Relaxed structures: CsRbNa2S2

In CsRbNa2S2, a fraction x of the Na atoms was replaced by K. Every composition used one cell of 12 atoms with 4 of these sites, and the atoms and the lattice relaxed.

CsRbNa2S2 (P4mm), relaxed in WC (GPAW):
{"group": "P4mm", "cell": {"a": 4.71, "c": 7.71}, "sites": [["Cs", "1a", 0, 0, 0.9989], ["Na", "2c", 0, 0.5, 0.6444], ["Rb", "1b", 0.5, 0.5, 0.2967], ["S", "1a", 0, 0, 0.442], ["S", "1b", 0.5, 0.5, 0.8462]]}

CsRbNa2S2 (P4mm), relaxed in LDA (SIESTA):
{"group": "P4mm", "cell": {"a": 4.622, "c": 7.569}, "sites": [["Cs", "1b", 0.5, 0.5, 0.9985], ["Na", "2c", 0, 0.5, 0.6443], ["Rb", "1a", 0, 0, 0.2967], ["S", "1a", 0, 0, 0.8472], ["S", "1b", 0.5, 0.5, 0.4415]]}

Cs2Rb2KNa3S4 (Fmm2), relaxed in PBEsol (our DFT code):
{"group": "Fmm2", "cell": {"a": 9.598, "b": 9.617, "c": 15.483}, "sites": [["Cs", "8c", 0, 0.2477, 0.2502], ["K", "4a", 0, 0, 0.571], ["Na", "4a", 0, 0, 0.0737], ["Na", "8b", 0.25, 0.25, 0.0725], ["Rb", "8d", 0.2415, 0, 0.8956], ["S", "8c", 0, 0.2362, 0.9683], ["S", "8d", 0.239, 0, 0.1774]]}

Cs2Rb2KNa3S4 (Fmm2), relaxed in LDA (SIESTA):
{"group": "Fmm2", "cell": {"a": 9.406, "b": 9.421, "c": 15.281}, "sites": [["Cs", "8c", 0, 0.2491, 0.7497], ["K", "4a", 0, 0, 0.5715], ["Na", "4a", 0, 0, 0.0732], ["Na", "8b", 0.25, 0.25, 0.0724], ["Rb", "8d", 0.246, 0, 0.8963], ["S", "8c", 0, 0.2368, 0.9674], ["S", "8d", 0.2384, 0, 0.1782]]}

CsRbKNaS2 (Pmm2), relaxed in r2SCAN (our DFT code):
{"group": "Pmm2", "cell": {"a": 4.937, "b": 4.944, "c": 7.946}, "sites": [["Cs", "1a", 0, 0, 0.9986], ["K", "1b", 0, 0.5, 0.3543], ["Na", "1c", 0.5, 0, 0.3551], ["Rb", "1d", 0.5, 0.5, 0.7121], ["S", "1a", 0, 0, 0.5696], ["S", "1d", 0.5, 0.5, 0.1379]]}

CsRbKNaS2 (Pmm2), relaxed in PBEsol (our DFT code):
{"group": "Pmm2", "cell": {"a": 4.867, "b": 4.875, "c": 7.898}, "sites": [["Cs", "1b", 0, 0.5, 0.9969], ["K", "1a", 0, 0, 0.3543], ["Na", "1d", 0.5, 0.5, 0.355], ["Rb", "1c", 0.5, 0, 0.7138], ["S", "1b", 0, 0.5, 0.5725], ["S", "1c", 0.5, 0, 0.1348]]}

CsRbKNaS2 (Pmm2), relaxed in WC (GPAW):
{"group": "Pmm2", "cell": {"a": 4.87, "b": 4.88, "c": 7.914}, "sites": [["Cs", "1a", 0, 0, 0.9968], ["K", "1b", 0, 0.5, 0.3544], ["Na", "1c", 0.5, 0, 0.355], ["Rb", "1d", 0.5, 0.5, 0.714], ["S", "1a", 0, 0, 0.5724], ["S", "1d", 0.5, 0.5, 0.1349]]}

CsRbKNaS2 (Pmm2), relaxed in r2SCAN+D3(BJ) (our DFT code):
{"group": "Pmm2", "cell": {"a": 4.885, "b": 4.891, "c": 7.901}, "sites": [["Cs", "1a", 0, 0, 0.9982], ["K", "1b", 0, 0.5, 0.3544], ["Na", "1c", 0.5, 0, 0.355], ["Rb", "1d", 0.5, 0.5, 0.7121], ["S", "1a", 0, 0, 0.5708], ["S", "1d", 0.5, 0.5, 0.137]]}

CsRbKNaS2 (Pmm2), relaxed in LDA (SIESTA):
{"group": "Pmm2", "cell": {"a": 4.764, "b": 4.771, "c": 7.806}, "sites": [["Cs", "1b", 0, 0.5, 0.9984], ["K", "1a", 0, 0, 0.3544], ["Na", "1d", 0.5, 0.5, 0.3552], ["Rb", "1c", 0.5, 0, 0.7117], ["S", "1b", 0, 0.5, 0.5745], ["S", "1c", 0.5, 0, 0.1332]]}

Cs2Rb2K3NaS4 (Fmm2), relaxed in PBEsol (our DFT code):
{"group": "Fmm2", "cell": {"a": 9.93, "b": 9.939, "c": 15.867}, "sites": [["Cs", "8c", 0, 0.2413, 0.747], ["K", "4a", 0, 0, 0.4297], ["K", "8b", 0.25, 0.25, 0.4268], ["Na", "4a", 0, 0, 0.9257], ["Rb", "8d", 0.2312, 0, 0.1096], ["S", "8c", 0, 0.233, 0.0373], ["S", "8d", 0.2398, 0, 0.8153]]}

Cs2Rb2K3NaS4 (Fmm2), relaxed in LDA (SIESTA):
{"group": "Fmm2", "cell": {"a": 9.651, "b": 9.659, "c": 15.759}, "sites": [["Cs", "8c", 0, 0.2481, 0.748], ["K", "4a", 0, 0, 0.4286], ["K", "8b", 0.25, 0.25, 0.427], ["Na", "4a", 0, 0, 0.9263], ["Rb", "8d", 0.2416, 0, 0.108], ["S", "8c", 0, 0.2358, 0.0391], ["S", "8d", 0.2395, 0, 0.8141]]}

CsRbK2S2 (P4mm), relaxed in WC (GPAW):
{"group": "P4mm", "cell": {"a": 4.993, "c": 8.124}, "sites": [["Cs", "1b", 0.5, 0.5, 0.0093], ["K", "2c", 0, 0.5, 0.6461], ["Rb", "1a", 0, 0, 0.277], ["S", "1a", 0, 0, 0.8763], ["S", "1b", 0.5, 0.5, 0.4179]]}

CsRbK2S2 (P4mm), relaxed in LDA (SIESTA):
{"group": "P4mm", "cell": {"a": 4.86, "c": 8.034}, "sites": [["Cs", "1a", 0, 0, 0.0068], ["K", "2c", 0, 0.5, 0.646], ["Rb", "1b", 0.5, 0.5, 0.2801], ["S", "1a", 0, 0, 0.4151], ["S", "1b", 0.5, 0.5, 0.8784]]}
